Bi2Sb2Te3S3 (Pm)

Bi2Sb2Te3S3 was derived from BiInSe3 (R3m) by replacing Se by S, then replacing 50% of the S by Te in an ordered pattern, then replacing In by Sb.

VASP relaxed the cell in HSE06+D3, with PBE PAW potentials (S, Sb_GW, Te_GW, Bi_d), a 450 eV cutoff, Gaussian smearing of 0.02 eV, 25% exact exchange screened at 0.2 1/Å, and energies, forces and stresses corrected to twice the k-points along each axis by r2SCAN's change. A copy was also relaxed with r2SCAN+D3(BJ) (our DFT code).

Computing times, on virtual CPUs of a shared AMD EPYC server
Method | k-points | One run
HSE06+D3 (VASP) | 4×3×2 | not given
r2SCAN+D3(BJ) (our DFT code) | 6×4×3 | 1.8 min on 1 CPU
r2SCAN+rVV10 (our DFT code) | 6×4×3 | 69 s on 1 CPU
sX-LDA (VASP) | 4×2×2 | not given
One run is the wall time to compute the 10-atom cell from scratch, at fixed geometry with those k-points, plus any analysis of its bands, orbitals and charges, which differs between methods. Semilocal runs correct the energies, forces and stresses of HSE06+D3 (VASP) for a coarse k-mesh, and a single run's time leaves them out.

Spin-orbit coupling is left out of the properties listed below, though the crystal holds Bi, Sb and Te. The formation energy's elemental references include the S8 molecule. HSE06+D3 (VASP): In tests on layered crystals, this functional mostly had a layer's own lattice within 1%, but put the layers 2 to 3% too far apart. The HSE06+D3 k-mesh is coarse, which can put its gap about 0.05 eV off.

The crystal is monoclinic (Pm). Its primitive cell in JSON:
{"lattice_angstrom": [[4.109, 0.0, 0.0], [0.0, -7.092, -0.3069], [0.0, 1.9874, -10.2024]], "species": ["S", "S", "S", "Te", "Te", "Te", "Sb", "Sb", "Bi", "Bi"], "fractional": [[0.5, 0.8534, 0.1283], [0.5, 0.1263, 0.8193], [0.5, 0.3558, 0.5106], [0.0, 0.3533, 0.1919], [0.0, 0.6037, 0.8056], [0.0, 0.8236, 0.4237], [0.0, 0.2349, 0.6526], [0.5, 0.7088, 0.5881], [0.0, 0.999, 0.0021], [0.5, 0.4843, 0.0075]]}

Method | Band gap (eV) | Formation energy (eV/atom) | Volume per atom (Å³)
HSE06+D3 | 0.57 | n/a | 29.98
r2SCAN+D3(BJ) | 0.25 | −0.258 | 29.76

rVV10 in our DFT code disagrees on the band gap, giving 0.00 eV.

At 0 K, the machine-learned potential PET-MAD-S 1.6+D3(BJ) finds it unstable, with imaginary vibration at the zone centre (down to 53i cm⁻¹).